Computed properties of Hf5Zn4Al (P4/mmm)

Hf5Zn4Al was derived from Sc5Zn4Al (P4/mmm) by replacing Sc by Hf.

We optimised the atoms and lattice with plane-wave r2SCAN in our DFT code, keeping the symmetry. We then ran all-electron LDA+SOC (FLEUR) on the result. For comparison we relaxed it with the hybrid HSE06 (our DFT code) and PBEsol (our DFT code).

Computing times, on virtual CPUs of a shared AMD EPYC server
Method | k-points | One run
r2SCAN (our DFT code) | 9×9×2 | 48 s on 1 CPU
PBEsol (our DFT code) | 9×9×2 | 37 s on 1 CPU
LDA+SOC (FLEUR) | 9×9×2 | not given
OFR2 (VASP) | 9×9×2 | not given
r2SCAN+SOC (our DFT code) | 9×9×2 | 93 s on 2 CPUs
HSE06 (our DFT code) | 9×9×2 | 73 s on 8 CPUs
HSE12s (our DFT code) | 9×9×2 | 57 s on 8 CPUs
One run is the wall time to compute the 10-atom cell from scratch, at fixed geometry with those k-points, plus any analysis of its bands, orbitals and charges, which differs between methods.

HSE06 tends to make a metal's bands too wide and its moments too large, so a GGA is often nearer to measurement. The density of states is a broadened average over interpolated bands, and can be 20% or more from the value at the Fermi level itself.

Formation energy (eV/atom): r2SCAN gives −0.238, HSE06 gives −0.198, PBEsol gives −0.219
Volume per atom (Å³): r2SCAN gives 17.83, HSE06 gives 18.15, PBEsol gives 17.49
Bulk modulus (GPa): r2SCAN gives 124, HSE06 gives 118, PBEsol gives 125
Density of states at E_F (states/eV per atom): r2SCAN gives 0.39, HSE06 gives 0.33, PBEsol gives 0.46, LDA+SOC gives 0.51
Shear modulus (GPa): r2SCAN gives 41, HSE06 gives 43
Debye temperature from elasticity (K): r2SCAN gives 248, HSE06 gives 253

It has no band gap in r2SCAN, and the states at the Fermi level are mainly Hf d. It has none in HSE06 or HSE12s either. LDA in the program VASP has no result, as it relaxes the crystal to another structure. Local-orbital LDA in the program SIESTA has no result, as it relaxes the crystal to another structure.

At 0 K, HSE06 finds no imaginary vibration at the zone centre.

{"space_group": "P4/mmm (No. 123)", "abc_angstrom": [3.237, 3.237, 17.023], "angles": [90, 90, 90], "sites": [["Al", "1d", 0.5, 0.5, 0.5], ["Hf", "1a", 0, 0, 0], ["Hf", "2g", 0, 0, 0.1961], ["Hf", "2g", 0, 0, 0.3942], ["Zn", "2h", 0.5, 0.5, 0.0978], ["Zn", "2h", 0.5, 0.5, 0.2928]]}